Computed properties of MgGa2SnO6 (R3)

The starting structure is a calculated one from the Alexandria database (agm004948982).

VASP relaxed the cell in r2SCAN, with PBE PAW potentials (O, Mg, Ga_d, Sn_d), a 520 eV cutoff, Gaussian smearing of 0.02 eV. That geometry also served for the hybrid HSE06 (VASP). A copy was also relaxed with PBEsol (VASP).

Computing times, on virtual CPUs of a shared AMD EPYC server
Method | k-points | One run
r2SCAN (VASP) | 6×6×6 | 3.8 min on 2 CPUs
PBEsol (VASP) | 6×6×6 | 2.4 min on 1 CPU
rSCAN (VASP) | 6×6×6 | 11 min on 1 CPU
HLE17 (VASP) | 6×6×6 | 7.6 min on 1 CPU
r2SCAN0 (VASP) | 3×3×3 | 11 min on 8 CPUs
HSE06 (VASP) | 3×3×3 | 5.9 min on 8 CPUs
RPA@r2SCAN (VASP) | n/a | 63 min on 16 CPUs
HSE06+BSE (VASP) | 5×5×5 | 13 min on 16 CPUs
One run is the wall time to compute the 10-atom cell from scratch, at fixed geometry with those k-points, plus any analysis of its bands, orbitals and charges, which differs between methods. Semilocal runs correct the energies, forces and stresses of r2SCAN0 (VASP) and HSE06 (VASP) for a coarse k-mesh, and a single run's time leaves them out. The time of a method with +BSE in its name includes its semilocal bands and screening, but not the run whose gap it borrows. The RPA's time for a cell covers about twenty starts of its program, on the primitive cell and several k-meshes, which count as one run.

Optical values are for the mean permittivity over polarisations, from direct transitions, broadened by 0.1 eV or more, and lack excitons, local fields and phonons. They have a k-mesh of their own (12×12×12), which can leave them a few per cent off. For HSE06 they come from the transitions of r2SCAN, all moved by the difference between the direct gaps, which can jump by a few tenths of an eV where that gap changes its k-point or its bands. The onset of absorption is not the band gap. In tests on known crystals, it was typically 23% too low in PBEsol and 8% too low in r2SCAN, but 9% too high with the hybrid HSE06. In tests on transparent crystals, the index at 589 nm was typically 11% too high in PBEsol and 6% too high in r2SCAN, and 3 or 4% off with the hybrid HSE06. The HSE06 k-mesh is coarse, which can put its gap about 0.05 eV off.

The crystal is trigonal (R3). Its primitive cell in POSCAR format:
MgGa2SnO6
1.0
2.5628 1.4796 4.5903
-2.5628 1.4796 4.5903
0 -2.9593 4.5903
O Mg Ga Sn
6 1 2 1
Direct
0.583 0.9089 0.1883
0.9089 0.1883 0.583
0.1883 0.583 0.9089
0.4112 0.0845 0.6855
0.0845 0.6855 0.4112
0.6855 0.4112 0.0845
0.9997 0.9997 0.9997
0.7873 0.7873 0.7873
0.2898 0.2898 0.2898
0.4986 0.4986 0.4986

Mg has 6 O at 2.04 to 2.13 Å; Ga has 6 O at 1.92 to 2.13 Å; Sn has 6 O at 2.03 to 2.11 Å.

Property | r2SCAN | HSE06 | PBEsol
Band gap (eV) | 3.23 | 4.26 | 2.45
Formation energy (eV/atom) | −2.213 | n/a | −2.069
Volume per atom (Å³) | 10.44 | n/a | 10.49
Onset of strong absorption (10 per μm), in eV | 4.45 | 5.21 | 3.76
Reflectance at 589 nm (%) | 10.7 | 9.4 | 13.5
Refractive index at 589 nm | 1.97 | 1.88 | 2.16

In r2SCAN the gap is indirect; the valence edge is mainly O p. r2SCAN0 typically makes a semiconductor's gap 0.7 eV too wide. The hybrid r2SCAN0 in the program VASP disagrees on the band gap, giving 5.45 eV. Excitons were added by the Bethe-Salpeter equation (HSE06+BSE, in VASP), on r2SCAN bands moved rigidly to the gap of HSE06. The equation's k-mesh and limited bands can put its refractive index 5% off, or 10% near the absorption edge. HSE06's gap is often 1 to 3 eV too narrow in a wide-gap crystal, and about 1 eV in a thin film, which puts the excitons too low by as much, and an index up to 15% too high. In HSE06+BSE, the mean refractive index at 589 nm is 2.05.

At 0 K, the machine-learned potential SevenNet-0 finds no imaginary vibration in a supercell of 80 atoms. The RPA's numerical error is about 5 meV per atom in a crystal with a clear gap and 15 in one without, or at times three times that, so it doesn't resolve smaller differences. In RPA@r2SCAN (VASP), at the r2SCAN geometry, this crystal's formation energy from the elements is −2.244 eV/atom.